Crystal record: CaCd2ZnO4 (Imma)

This crystal was derived from MgCd2ZnO4 (Imma) by replacing Mg by Ca.

Our DFT code relaxed the cell in r2SCAN, with our DFT code's soft PAW datasets, plane waves to 500 eV, Gaussian smearing of 0.1 eV. That geometry also served for G0W0@HSE06 (VASP). A copy was also relaxed with PBEsol (our DFT code).

Computing times, on virtual CPUs of a shared AMD EPYC server
Method | k-points | One run
r2SCAN (our DFT code) | 7×7×7 | 2.4 min on 1 CPU
r2SCAN (VASP) | 7×7×7 | not given
PBEsol (our DFT code) | 7×7×7 | 94 s on 1 CPU
r2SCAN+rVV10 (our DFT code) | 7×7×7 | 70 s on 1 CPU
HISS+SOC (our DFT code) | 4×4×4 | 5.6 min on 12 CPUs
HSE06 (our DFT code) | 7×7×7 | 88 s on 16 CPUs
G0W0@HSE06 (VASP) | 2×2×2 | not given
evGW0@r2SCAN (VASP) | 2×2×2 | not given
One run is the wall time to compute the 16-atom cell from scratch, at fixed geometry with those k-points, plus any analysis of its bands, orbitals and charges, which differs between methods.

A machine-learned potential finds that this structure, once disturbed, distorts and gains at least 7 meV per atom. The G0W0@HSE06 gap is rough, as its basis and k-mesh aren't fully converged.

Property | r2SCAN | G0W0@HSE06 | PBEsol
Band gap (eV) | 1.12 | 2.17 | 0.62
Formation energy (eV/atom) | −1.774 | n/a | −1.604
Volume per atom (Å³) | 12.38 | n/a | 12.28
Bulk modulus (GPa) | n/a | n/a | 127
Harmonic-mean electron mass (m_e) | 0.219 | n/a | 0.227
Shear modulus (GPa) | n/a | n/a | 29

In r2SCAN the gap is direct; the valence edge is mainly O p. The self-consistent evGW0@r2SCAN in the program VASP gives a band gap of 1.86 eV. The hybrid HISS+SOC in our DFT code disagrees on the band gap, giving 2.87 eV.

At 0 K, PBEsol finds a vibration that is very soft or unstable.

data_CaCd2ZnO4
_symmetry_space_group_name_H-M 'Imma'
_symmetry_Int_Tables_number 74
_cell_length_a 6.439
_cell_length_b 6.605
_cell_length_c 9.313
_cell_angle_alpha 90
_cell_angle_beta 90
_cell_angle_gamma 90
loop_
_atom_site_label
_atom_site_fract_x
_atom_site_fract_y
_atom_site_fract_z
O1 0.2494 0.75 0.0039
O2 0 0.0292 0.2501
Ca1 0 0 0
Zn1 0.25 0.25 0.25
Cd1 0.25 0.25 0.75
Cd2 0 0 0.5